Computed properties of Ta2CrFeRu2 (C2/m)

Ta2CrFeRu2 was modelled from Ta2CrFe3 (R-3m) by replacing 66.7% of the Fe by Ru in an ordered pattern.

Method
The geometry is from PBEsol (GPAW, 550 eV cutoff) under symmetry constraints. Single-point runs followed with mBEEF (VASP). Values from the machine-learned potential SevenNet-l3i5 follow a separate relaxation.

Computing times, on virtual CPUs of a shared AMD EPYC server
Method | k-points | One run
PBEsol (GPAW) | 10×10×10 | 12 min on 8 CPUs
mBEEF (VASP) | 10×10×10 | not given
SevenNet-l3i5 | n/a | under 1 s on 1 CPU
PBEsol+DMFT (w2dynamics) | 8×8×8 | not given
One run is the wall time to compute the 6-atom cell from scratch, at fixed geometry with those k-points, plus any analysis of its bands, orbitals and charges, which differs between methods. DMFT's k-points and times are for primitive cells, which can have fewer atoms, and one run covers its bands and all the iterations of its loop.

mBEEF is a meta-GGA that was fitted to molecules, solids and adsorption together. The density of states is a broadened average over interpolated bands, and can be 20% or more from the value at the Fermi level itself. The spins were started parallel, and another order may lie lower. A review of the runs doubts the spin moment per atom, density of states and formation energy from mBEEF (VASP), as the run may have ended in a false, metastable or unconverged electronic or spin state.

Structure
The crystal is monoclinic (C2/m). Its primitive cell in POSCAR format:
Ta2CrFeRu2
1.0
2.552 1.42 3.8895
-2.552 1.42 3.8895
0 -2.8282 3.885
Cr Fe Ru Ta
1 1 2 2
Direct
0 0 0
0 0 0.5
0.5 0 0
0 0.5 0
0.3706 0.3706 0.3792
0.6294 0.6294 0.6208

Stability
At 0 K, SevenNet-l3i5 finds it unstable, with imaginary vibration at the zone centre (down to 36i cm⁻¹).

Properties
Property | PBEsol | SevenNet-l3i5 | mBEEF
Formation energy (eV/atom) | −0.170 | −0.196 | n/a
Spin moment per atom (μB) | 0.18 | n/a | 0.32
Volume per atom (Å³) | 14.05 | 14.48 | n/a
Bulk modulus (GPa) | n/a | 202 | n/a
Density of states within 0.4 eV of E_F (states/eV per atom) | 1.08 | n/a | 0.91

It has no band gap in PBEsol, and the states at the Fermi level are mainly Ru d, Fe d, Ta d and Cr d. Dynamical mean-field theory (PBEsol+DMFT in w2dynamics; U = 4.5 eV and J = 0.7 eV on Cr d; U = 6.6 eV and J = 0.82 eV on Fe d; U = 4.7 eV and J = 0.62 eV on Ru d) describes the paramagnet at 600 K. Such results depend on U and J. The paramagnet is a Fermi liquid. It has a mass enhancement of 1.4 and unscreened d moments of up to 0.8 μB.